Computed properties of YHfZr2 (P4/mmm)

This crystal was modelled from ScHfZr2 (P4/mmm) by replacing Sc by Y.

How was it computed?
The geometry is from PBEsol (our DFT code, 420 eV cutoff) under symmetry constraints. Values from the hybrid HSE06 (our DFT code) follow a separate relaxation.

Computing times, on virtual CPUs of a shared AMD EPYC server
Method | k-points | One run
PBEsol (our DFT code) | 9×9×9 | 21 s on 1 CPU
r2SCAN (our DFT code) | 9×9×9 | 29 s on 1 CPU
mBEEF (VASP) | 9×9×9 | not given
HSE06 (our DFT code) | 7×7×7 | 29 s on 4 CPUs
HISS+SOC (our DFT code) | 7×7×7 | 94 s on 12 CPUs
One run is the wall time to compute the 4-atom cell from scratch, at fixed geometry with those k-points, plus any analysis of its bands, orbitals and charges, which differs between methods.

The plasma energy is the unscreened one, from the bands' slopes on the Fermi surface, which was sampled on a fine grid of its own, and not on the k-mesh. It is not the plasmon's energy, which is shifted by transitions between bands. Among metals that have been measured, Drude fits to optical data mostly come within 10% of such values for simple and noble metals. They are up to about 40% lower for transition metals and their compounds, and lower still for strongly correlated ones. The mean over directions is a root mean square. Spin-orbit coupling can matter with Hf: in tests on metals with 5d elements, it lowered the plasma energy by 5% typically and 17% at most. The product ρλ of resistivity and mean free path follows from the Fermi surface alone, which was sampled on a fine grid of its own, and not on the k-mesh. It assumes one mean free path λ for all electrons, and gives neither ρ nor λ by itself. The smaller it is, the less resistivity a thin film's or wire's surfaces add. As a guide to real films it is rough: among metals that have been measured, fits to resistivity against thickness match it for some, and are larger for most, at times tenfold. The mean over directions is a harmonic one. Spin-orbit coupling can matter with Hf: in tests on W and Pt, it raised ρλ by 10 to 25%. HSE06 tends to make a metal's bands too wide and its moments too large, so a GGA is often nearer to measurement.

Where are the atoms?
The crystal is tetragonal, P4/mmm (No. 123), with a = 4.574 Å, c = 4.515 Å. Its sites are Y 1a (0, 0, 0); Zr 2e (0, 1/2, 1/2); Hf 1c (1/2, 1/2, 0).

What does the calculation predict?
Method | Formation energy (eV/atom) | Volume per atom (Å³) | Drude plasma energy (mean over directions), in eV | Resistivity times mean free path, ρλ (mean over directions), in 10⁻¹⁶ Ω m²
PBEsol | 0.144 | 23.61 | 5.44 | 7.30
HSE06 | 0.222 | 25.01 | n/a | n/a

It has no band gap in PBEsol, and the states at the Fermi level are mainly Zr d and Hf d. It has none in HSE06 or HISS+SOC either.

What is known of its stability?
At 0 K, PBEsol finds an imaginary vibration in a supercell of 108 atoms, which may only come from too few k-points, though PBEsol in the program VASP finds no imaginary vibration at the zone centre. In PBEsol it is unstable against its elements.